Relaxed structures: CoPtSi

One point defect at a time was put into CoPtSi: Co vacancy; Si-on-Pt antisite. The perfect cell has 24 atoms. Its lattice was held, and the atoms relaxed.

CoPtSi (F-43m), relaxed in r2SCAN (VASP):
{"group": "F-43m", "cell": {"a": 5.467}, "sites": [["Co", "4c", 0.25, 0.25, 0.25], ["Pt", "4d", 0.25, 0.25, 0.75], ["Si", "4a", 0, 0, 0]]}

CoPtSi (F-43m), relaxed in LDA (VASP):
{"group": "F-43m", "cell": {"a": 5.422}, "sites": [["Co", "4d", 0.25, 0.25, 0.75], ["Pt", "4c", 0.25, 0.25, 0.25], ["Si", "4a", 0, 0, 0]]}

CoPtSi (F-43m), relaxed in MS-B86bl (VASP):
{"group": "F-43m", "cell": {"a": 5.458}, "sites": [["Co", "4c", 0.25, 0.25, 0.25], ["Pt", "4d", 0.25, 0.25, 0.75], ["Si", "4a", 0, 0, 0]]}

A neutral Co vacancy in CoPtSi (F-43m), 24-atom cell, relaxed in r2SCAN (VASP):
{"group": "F-43m", "cell": {"a": 10.934}, "sites": [["Co", "4b", 0, 0, 0.5], ["Co", "24g", 0.0002, 0.25, 0.75], ["Pt", "4c", 0.25, 0.25, 0.25], ["Pt", "4d", 0.25, 0.25, 0.75], ["Pt", "24f", 0, 0, 0.2485], ["Si", "16e", 0.1251, 0.1251, 0.3749], ["Si", "16e", 0.1257, 0.1257, 0.8743]]}

A neutral Co vacancy in CoPtSi (F-43m), 24-atom cell, relaxed in PBEsol (GPAW):
{"group": "F-43m", "cell": {"a": 10.926}, "sites": [["Co", "4b", 0, 0, 0.5], ["Co", "24g", 0.0003, 0.25, 0.75], ["Pt", "4c", 0.25, 0.25, 0.25], ["Pt", "4d", 0.25, 0.25, 0.75], ["Pt", "24f", 0, 0, 0.2485], ["Si", "16e", 0.1251, 0.1251, 0.3749], ["Si", "16e", 0.1254, 0.1254, 0.8746]]}

A neutral Co vacancy in CoPtSi (F-43m), 24-atom cell, relaxed in LDA (VASP):
{"group": "F-43m", "cell": {"a": 10.845}, "sites": [["Co", "4a", 0, 0, 0], ["Co", "24g", 0.0003, 0.25, 0.75], ["Pt", "4c", 0.25, 0.25, 0.25], ["Pt", "4d", 0.25, 0.25, 0.75], ["Pt", "24f", 0, 0, 0.2514], ["Si", "16e", 0.125, 0.125, 0.125], ["Si", "16e", 0.1254, 0.1254, 0.6254]]}

A neutral Co vacancy in CoPtSi (F-43m), 24-atom cell, relaxed in MS-B86bl (VASP):
{"group": "F-43m", "cell": {"a": 10.915}, "sites": [["Co", "4b", 0, 0, 0.5], ["Co", "24g", 0.0002, 0.25, 0.75], ["Pt", "4c", 0.25, 0.25, 0.25], ["Pt", "4d", 0.25, 0.25, 0.75], ["Pt", "24f", 0, 0, 0.2493], ["Si", "16e", 0.1252, 0.1252, 0.8748], ["Si", "16e", 0.1253, 0.1253, 0.3747]]}

A neutral Si-on-Pt antisite in CoPtSi (F-43m), 24-atom cell, relaxed in r2SCAN (VASP):
{"group": "F-43m", "cell": {"a": 10.934}, "sites": [["Co", "4c", 0.25, 0.25, 0.25], ["Co", "4d", 0.25, 0.25, 0.75], ["Co", "24f", 0, 0, 0.2592], ["Pt", "4a", 0, 0, 0], ["Pt", "24g", 0.0013, 0.25, 0.25], ["Si", "4b", 0, 0, 0.5], ["Si", "16e", 0.125, 0.125, 0.125], ["Si", "16e", 0.1279, 0.1279, 0.6279]]}

A neutral Si-on-Pt antisite in CoPtSi (F-43m), 24-atom cell, relaxed in PBEsol (GPAW):
{"group": "F-43m", "cell": {"a": 10.926}, "sites": [["Co", "4c", 0.25, 0.25, 0.25], ["Co", "4d", 0.25, 0.25, 0.75], ["Co", "24f", 0, 0, 0.2591], ["Pt", "4a", 0, 0, 0], ["Pt", "24g", 0.0015, 0.25, 0.25], ["Si", "4b", 0, 0, 0.5], ["Si", "16e", 0.1249, 0.1249, 0.1249], ["Si", "16e", 0.1281, 0.1281, 0.6281]]}

A neutral Si-on-Pt antisite in CoPtSi (F-43m), 24-atom cell, relaxed in LDA (VASP):
{"group": "F-43m", "cell": {"a": 10.845}, "sites": [["Co", "4c", 0.25, 0.25, 0.25], ["Co", "4d", 0.25, 0.25, 0.75], ["Co", "24f", 0, 0, 0.2407], ["Pt", "4b", 0, 0, 0.5], ["Pt", "24g", 0.0015, 0.25, 0.25], ["Si", "4a", 0, 0, 0], ["Si", "16e", 0.1249, 0.1249, 0.3751], ["Si", "16e", 0.1281, 0.1281, 0.8719]]}

A neutral Si-on-Pt antisite in CoPtSi (F-43m), 24-atom cell, relaxed in MS-B86bl (VASP):
{"group": "F-43m", "cell": {"a": 10.915}, "sites": [["Co", "4c", 0.25, 0.25, 0.25], ["Co", "4d", 0.25, 0.25, 0.75], ["Co", "24f", 0, 0, 0.2575], ["Pt", "4a", 0, 0, 0], ["Pt", "24g", 0.0013, 0.25, 0.25], ["Si", "4b", 0, 0, 0.5], ["Si", "16e", 0.1249, 0.1249, 0.1249], ["Si", "16e", 0.128, 0.128, 0.628]]}
